Relaxed structures: Ta6Ru5Rh

Films of Ta6Ru5Rh were cut with (100) or (110) faces. Each has the bulk's composition, and bare surfaces. Indices refer to the conventional cell of the ordered crystal (C2/m). On the tetragonal axes of the simpler crystal in which Ru and Rh aren't told apart, (100) is of the type {110} and (110) is of the type {210}. The in-plane lattice was held at the bulk's, and all atoms relaxed.

Ta6Ru5Rh (C2/m), relaxed in PBEsol:
{"group": "C2/m", "cell": {"a": 14.28, "b": 4.282, "c": 6.972, "beta": 119.22}, "sites": [["Rh", "2c", 0, 0, 0.5], ["Ru", "2a", 0, 0, 0], ["Ru", "4i", 0.1633, 0.5, 0.6956], ["Ru", "4i", 0.1675, 0.5, 0.1361], ["Ta", "4i", 0.024, 0.5, 0.2686], ["Ta", "4i", 0.1588, 0, 0.912], ["Ta", "4i", 0.18, 0, 0.43]]}

The (100) surface of Ta6Ru5Rh (C2/m), 12.5 Å film, relaxed in r2SCAN:
24
Lattice="4.313 0 0 0 6.9936 0 0 0 23.7139" pbc="T T F"
Ta 2.156 1.705 6.545
Ru 0 3.367 6.702
Ta 2.156 4.959 6.715
Ru 0 0.229 6.783
Ta 0 5.256 8.558
Rh 2.156 0.168 8.725
Ru 2.156 3.329 8.699
Ta 0 1.759 8.85
Ta 2.156 5.204 10.676
Ru 0 3.672 10.829
Ru 0 6.807 10.79
Ta 2.156 1.716 10.966
Ta 0 1.775 12.748
Ru 2.156 3.678 12.924
Ru 2.156 6.812 12.885
Ta 0 5.28 13.038
Ta 2.156 1.732 14.864
Ru 0 0.161 15.015
Rh 0 3.323 14.989
Ta 2.156 5.228 15.156
Ru 2.156 3.262 16.931
Ru 2.156 0.124 17.012
Ta 0 5.525 16.999
Ta 0 1.786 17.169

The (100) surface of Ta6Ru5Rh (C2/m), 12.5 Å film, relaxed in PBEsol:
24
Lattice="4.2821 0 0 0 6.9714 0 0 0 23.7139" pbc="T T F"
Ta 2.141 1.724 6.593
Ru 0 3.361 6.723
Ta 2.141 4.97 6.731
Ru 0 0.234 6.814
Ta 0 5.245 8.571
Rh 2.141 0.149 8.738
Ru 2.141 3.34 8.716
Ta 0 1.762 8.889
Ta 2.141 5.196 10.682
Ru 0 3.664 10.837
Ru 0 6.79 10.796
Ta 2.141 1.726 10.97
Ta 0 1.754 12.744
Ru 2.141 3.661 12.918
Ru 2.141 6.787 12.877
Ta 0 5.255 13.032
Ta 2.141 1.718 14.825
Ru 0 0.139 14.998
Rh 0 3.331 14.976
Ta 2.141 5.207 15.143
Ru 2.141 3.246 16.899
Ru 2.141 0.118 16.991
Ta 0 5.481 16.983
Ta 0 1.755 17.121

The (110) surface of Ta6Ru5Rh (C2/m), 8.1 Å film, relaxed in r2SCAN:
24
Lattice="6.9936 -0.0027 0 -3.4973 6.6249 0 0 0 20.9044" pbc="T T F"
Ta 5.307 0.474 6.844
Ru -0.116 5.317 7.211
Ru 3.652 5.289 7.192
Ta -1.697 3.366 7.607
Ta 1.751 3.585 7.718
Ru 0.04 1.472 8.428
Rh 3.423 1.482 8.426
Ta -1.76 6.159 9.024
Ta 1.754 5.916 9.214
Ru 3.738 4.032 9.763
Ru -0.245 4.064 9.776
Ta 5.27 1.862 10.407
Ta 1.722 2.333 10.497
Ru 0.243 0.133 11.129
Ru 3.254 0.163 11.142
Ta 1.74 4.904 11.69
Ta -1.739 4.664 11.88
Ru -0.042 2.726 12.476
Rh 3.569 2.713 12.478
Ta 5.241 0.61 13.187
Ta 1.695 0.832 13.297
Ru -0.158 5.531 13.712
Ru 3.61 5.503 13.693
Ta 1.685 3.721 14.06

The (110) surface of Ta6Ru5Rh (C2/m), 8.1 Å film, relaxed in PBEsol:
24
Lattice="6.9714 -0.0005 0 -3.4842 6.5895 0 0 0 20.9044" pbc="T T F"
Ta 5.289 0.476 6.846
Ru -0.111 5.311 7.232
Ru 3.644 5.283 7.21
Ta -1.689 3.35 7.625
Ta 1.753 3.577 7.741
Ru 0.042 1.471 8.436
Rh 3.421 1.481 8.441
Ta -1.752 6.134 9.037
Ta 1.751 5.896 9.222
Ru -0.237 4.046 9.773
Ru 3.724 4.016 9.759
Ta 5.255 1.853 10.412
Ta 1.716 2.322 10.492
Ru 0.237 0.13 11.131
Ru 3.247 0.16 11.145
Ta 1.736 4.869 11.683
Ta -1.732 4.632 11.867
Ru -0.043 2.705 12.468
Rh 3.55 2.694 12.463
Ta 5.218 0.598 13.164
Ta 1.689 0.826 13.279
Ru -0.157 5.482 13.695
Ru 3.598 5.454 13.672
Ta 1.682 3.699 14.058
